Relaxed structures: CdHgTe2

In CdHgTe2, every Cd atom was replaced by Zn or Pb. Each began in the structure of CdHgTe2, and the atoms and the lattice relaxed within its symmetry.

CdHgTe2 (P3m1), relaxed in vdW-DF-cx (Quantum ESPRESSO):
{"group": "P3m1", "cell": {"a": 4.618, "c": 7.582}, "sites": [["Cd", "1a", 0, 0, 0.5003], ["Hg", "1c", "2/3", "1/3", 0.9989], ["Te", "1a", 0, 0, 0.1266], ["Te", "1c", "2/3", "1/3", 0.6242]]}

ZnHgTe2 (P3m1), relaxed in vdW-DF-cx (Quantum ESPRESSO):
{"group": "P3m1", "cell": {"a": 4.443, "c": 7.378}, "sites": [["Hg", "1c", "2/3", "1/3", 0.9911], ["Te", "1a", 0, 0, 0.145], ["Te", "1c", "2/3", "1/3", 0.6108], ["Zn", "1a", 0, 0, 0.5031]]}

PbHgTe2 (P3m1), unstable to distortion according to a learned potential, relaxed in PBEsol (VASP):
{"group": "P3m1", "cell": {"a": 4.585, "c": 8.745}, "sites": [["Hg", "1c", "2/3", "1/3", 0.9964], ["Pb", "1a", 0, 0, 0.4902], ["Te", "1a", 0, 0, 0.0991], ["Te", "1c", "2/3", "1/3", 0.6643]]}

PbHgTe2 (P3m1), unstable to distortion according to a learned potential, relaxed in vdW-DF-cx (Quantum ESPRESSO):
{"group": "P3m1", "cell": {"a": 4.588, "c": 8.814}, "sites": [["Hg", "1c", "2/3", "1/3", 0.995], ["Pb", "1a", 0, 0, 0.4895], ["Te", "1a", 0, 0, 0.1015], ["Te", "1c", "2/3", "1/3", 0.664]]}

ZnHgTe2 (P3m1), held on the lattice of CdHgTe2, relaxed in PBEsol (VASP):
{"group": "P3m1", "cell": {"a": 4.596, "c": 7.533}, "sites": [["Hg", "1c", "2/3", "1/3", 0.9964], ["Te", "1a", 0, 0, 0.1404], ["Te", "1c", "2/3", "1/3", 0.6123], ["Zn", "1a", 0, 0, 0.5009]]}

ZnHgTe2 (P3m1), held on the lattice of CdHgTe2, relaxed in vdW-DF-cx (Quantum ESPRESSO):
{"group": "P3m1", "cell": {"a": 4.618, "c": 7.582}, "sites": [["Hg", "1c", "2/3", "1/3", 0.9952], ["Te", "1a", 0, 0, 0.1418], ["Te", "1c", "2/3", "1/3", 0.6118], ["Zn", "1a", 0, 0, 0.5012]]}

ZnHgTe2 (P3m1), held on the lattice of CdHgTe2, relaxed in LDA (CP2K):
{"group": "P3m1", "cell": {"a": 4.564, "c": 7.489}, "sites": [["Hg", "1c", "2/3", "1/3", 0.9959], ["Te", "1a", 0, 0, 0.1409], ["Te", "1c", "2/3", "1/3", 0.6119], ["Zn", "1a", 0, 0, 0.5013]]}
